Relaxed structures: AlVC2

Biaxial strain was applied to AlVC2 in the (0001) plane. Positive strain is tensile. Indices refer to the conventional cell of the ordered crystal (P3m1). The atoms and the rest of the lattice relaxed, so that the only stress is the imposed one.

AlVC2 (P3m1), -2% biaxial strain in the (0001) plane, relaxed in PBEsol (VASP):
{"group": "P3m1", "cell": {"a": 3.329, "c": 8.468}, "sites": [["Al", "1a", 0, 0, 0.9578], ["Al", "1b", "1/3", "2/3", 0.73], ["C", "1a", 0, 0, 0.685], ["C", "1b", "1/3", "2/3", 0.4566], ["C", "1b", "1/3", "2/3", 0.9797], ["C", "1c", "2/3", "1/3", 0.2391], ["V", "1b", "1/3", "2/3", 0.2217], ["V", "1c", "2/3", "1/3", 0.4821]]}

AlVC2 (P3m1), -1% biaxial strain in the (0001) plane, relaxed in PBEsol (VASP):
{"group": "P3m1", "cell": {"a": 3.363, "c": 8.416}, "sites": [["Al", "1a", 0, 0, 0.957], ["Al", "1b", "1/3", "2/3", 0.7284], ["C", "1a", 0, 0, 0.687], ["C", "1b", "1/3", "2/3", 0.458], ["C", "1b", "1/3", "2/3", 0.9794], ["C", "1c", "2/3", "1/3", 0.2391], ["V", "1b", "1/3", "2/3", 0.2222], ["V", "1c", "2/3", "1/3", 0.481]]}

AlVC2 (P3m1), +1% biaxial strain in the (0001) plane, relaxed in PBEsol (VASP):
{"group": "P3m1", "cell": {"a": 3.431, "c": 8.319}, "sites": [["Al", "1a", 0, 0, 0.9564], ["Al", "1b", "1/3", "2/3", 0.7258], ["C", "1a", 0, 0, 0.6898], ["C", "1b", "1/3", "2/3", 0.4601], ["C", "1b", "1/3", "2/3", 0.9786], ["C", "1c", "2/3", "1/3", 0.2391], ["V", "1b", "1/3", "2/3", 0.2229], ["V", "1c", "2/3", "1/3", 0.4794]]}

AlVC2 (P3m1), +2% biaxial strain in the (0001) plane, relaxed in PBEsol (VASP):
{"group": "P3m1", "cell": {"a": 3.465, "c": 8.273}, "sites": [["Al", "1a", 0, 0, 0.9565], ["Al", "1b", "1/3", "2/3", 0.7249], ["C", "1a", 0, 0, 0.6906], ["C", "1b", "1/3", "2/3", 0.4609], ["C", "1b", "1/3", "2/3", 0.9781], ["C", "1c", "2/3", "1/3", 0.2391], ["V", "1b", "1/3", "2/3", 0.2231], ["V", "1c", "2/3", "1/3", 0.4789]]}

AlVC2 (P3m1), +2% biaxial strain in the (0001) plane, other dimensions held, relaxed in PBEsol (VASP):
{"group": "P3m1", "cell": {"a": 3.465, "c": 8.366}, "sites": [["Al", "1a", 0, 0, 0.9561], ["Al", "1b", "1/3", "2/3", 0.725], ["C", "1a", 0, 0, 0.6919], ["C", "1b", "1/3", "2/3", 0.4598], ["C", "1b", "1/3", "2/3", 0.9793], ["C", "1c", "2/3", "1/3", 0.2396], ["V", "1b", "1/3", "2/3", 0.223], ["V", "1c", "2/3", "1/3", 0.4774]]}
